Relaxed structures: YCI

Sheets with different numbers of (001) layers were taken from layered YCI, stacked as in the bulk. Each sheet stands free in vacuum, and its atoms and in-plane lattice relaxed.

YCI (C2/m), relaxed in PBE+D3(BJ) (VASP):
{"group": "C2/m", "cell": {"a": 7.202, "b": 3.857, "c": 10.384, "beta": 93.8}, "sites": [["C", "4i", 0.0768, 0.5, 0.968], ["I", "4i", 0.1735, 0, 0.6647], ["Y", "4i", 0.1441, 0, 0.1333]]}

YCI (C2/m), relaxed in r2SCAN+rVV10 (VASP):
{"group": "C2/m", "cell": {"a": 7.241, "b": 3.888, "c": 10.493, "beta": 93.79}, "sites": [["C", "4i", 0.0761, 0.5, 0.9681], ["I", "4i", 0.1739, 0, 0.6674], ["Y", "4i", 0.1451, 0, 0.1322]]}

YCI (C2/m), relaxed in LDA (CP2K):
{"group": "C2/m", "cell": {"a": 7.104, "b": 3.809, "c": 10.273, "beta": 93.74}, "sites": [["C", "4i", 0.0775, 0.5, 0.9684], ["I", "4i", 0.1747, 0, 0.6662], ["Y", "4i", 0.1426, 0, 0.1327]]}

A sheet of YCI (C2/m), 1 layer, relaxed in PBE+D3(BJ) (VASP):
6
Lattice="3.8654 0 0 -1.9327 3.6073 0 0 0 19.9428" pbc="T T F"
I 1.933 2.132 6.495
Y 0 0.952 8.591
C 0 3.028 9.648
C 1.933 0.58 10.295
Y 1.933 2.655 11.352
I 0 1.475 13.448

A sheet of YCI (C2/m), 1 layer, relaxed in LDA (CP2K):
6
Lattice="3.8116 0 0 -1.9058 3.5528 0 0 0 19.9428" pbc="T T F"
I 1.906 2.094 6.552
Y 0 0.927 8.611
C 0 2.978 9.654
C 1.906 0.575 10.288
Y 1.906 2.626 11.332
I 0 1.459 13.39

A sheet of YCI (C2/m), 2 layers, relaxed in PBE+D3(BJ) (VASP):
12
Lattice="3.8619 0 0 -1.931 3.6033 0 0 0 30.271" pbc="T T F"
I 1.931 2.111 6.471
Y 0 0.933 8.568
C 0 3.008 9.625
C 1.931 0.562 10.274
Y 1.931 2.638 11.332
I 0 1.459 13.424
I 1.931 2.842 16.847
Y 0 1.664 18.939
C 1.931 0.136 19.997
C 1.931 1.293 20.646
Y 1.931 3.369 21.703
I 0 2.19 23.8

A sheet of YCI (C2/m), 2 layers, relaxed in r2SCAN+rVV10 (VASP):
12
Lattice="3.8878 0 0 -1.9439 3.6221 0 0 0 30.271" pbc="T T F"
I 1.944 2.139 6.401
Y 0 0.963 8.497
C 0 3.045 9.554
C 1.944 0.573 10.216
Y 1.944 2.655 11.273
I 0 1.48 13.369
I 1.944 2.844 16.902
Y 0 1.669 18.998
C 1.944 0.129 20.055
C 1.944 1.278 20.717
Y 1.944 3.361 21.774
I 0 2.185 23.87

A sheet of YCI (C2/m), 2 layers, relaxed in LDA (CP2K):
12
Lattice="3.8115 0 0 -1.9057 3.5527 0 0 0 30.271" pbc="T T F"
I 1.906 2.071 6.577
Y 0 0.905 8.636
C 0 2.956 9.679
C 1.906 0.553 10.314
Y 1.906 2.604 11.358
I 0 1.44 13.418
I 1.906 2.801 16.853
Y 0 1.637 18.913
C 1.906 0.135 19.957
C 1.906 1.285 20.592
Y 1.906 3.336 21.635
I 0 2.17 23.694
